Tetragonal PtPdAgAl from first principles

The starting structure is a calculated one from the Alexandria database (agm005193026).

How was it computed?
We optimised the atoms and lattice with plane-wave r2SCAN in our DFT code, keeping the symmetry. For comparison we relaxed it with PBEsol (our DFT code).

Computing times, on virtual CPUs of a shared AMD EPYC server
Method | k-points | One run
r2SCAN (our DFT code) | 12×12×5 | 41 s on 1 CPU
PBEsol (our DFT code) | 12×12×5 | 31 s on 1 CPU
MS-PBEl (VASP) | 12×12×5 | not given
r2SCAN+SOC (VASP) | 12×12×5 | not given
HSE06 (our DFT code) | 10×10×4 | 55 s on 2 CPUs
M06-SX (VASP) | 10×10×4 | not given
One run is the wall time to compute the 4-atom cell from scratch, at fixed geometry with those k-points, plus any analysis of its bands, orbitals and charges, which differs between methods. M06-SX (VASP) takes its exact exchange from every second k-point along each axis.

The plasma energy is the unscreened one, from the bands' slopes on the Fermi surface, which was sampled on a fine grid of its own, and not on the k-mesh. It is not the plasmon's energy, which is shifted by transitions between bands. Among metals that have been measured, Drude fits to optical data mostly come within 10% of such values for simple and noble metals. They are up to about 40% lower for transition metals and their compounds, and lower still for strongly correlated ones. The mean over directions is a root mean square. Spin-orbit coupling can matter with Pt: in tests on metals with 5d elements, it lowered the plasma energy by 5% typically and 17% at most. The resistivity is only the part that phonons cause in a perfect, ordered crystal, by the Boltzmann equation with harmonic phonons and no thermal expansion. In tests, half of 74 compounds measured 1.1 to 2 times r2SCAN's value, or 1.2 to 2.1 times PBEsol's, in part from their defects. A quarter measured more, carbides often several times as much, and a few about a third less than was computed. Spin-orbit coupling is left out, and can matter with Pt: in tests with Ta, W, Re, Ir and Pt, leaving it out put the resistivity 4 to 36% low. The mean over directions is the inverse of the mean conductivity, and is near a polycrystal's value. The k-mesh alone can make changes of about 3% in the density of states, so its trend here is hardly resolved.

Where are the atoms?
The crystal is tetragonal, P4mm (No. 99), with a = 2.892 Å, c = 7.239 Å. Its sites are Al 1b (1/2, 1/2, 0.216); Pd 1a (0, 0, 0.999); Ag 1b (1/2, 1/2, 0.719); Pt 1a (0, 0, 0.431).

What is known of its stability?
At 0 K, r2SCAN finds no imaginary vibration in a supercell of 200 atoms.

What does the calculation predict?
Property | r2SCAN | PBEsol
Formation energy (eV/atom) | −0.664 | −0.628
Volume per atom (Å³) | 15.13 | 14.83
Resistivity from phonons at 300 K (mean over directions), in μΩ cm | 4.11 | 3.94
Drude plasma energy (mean over directions), in eV | 6.98 | 6.85

It has no band gap in r2SCAN. It has none in HSE06 or M06-SX either.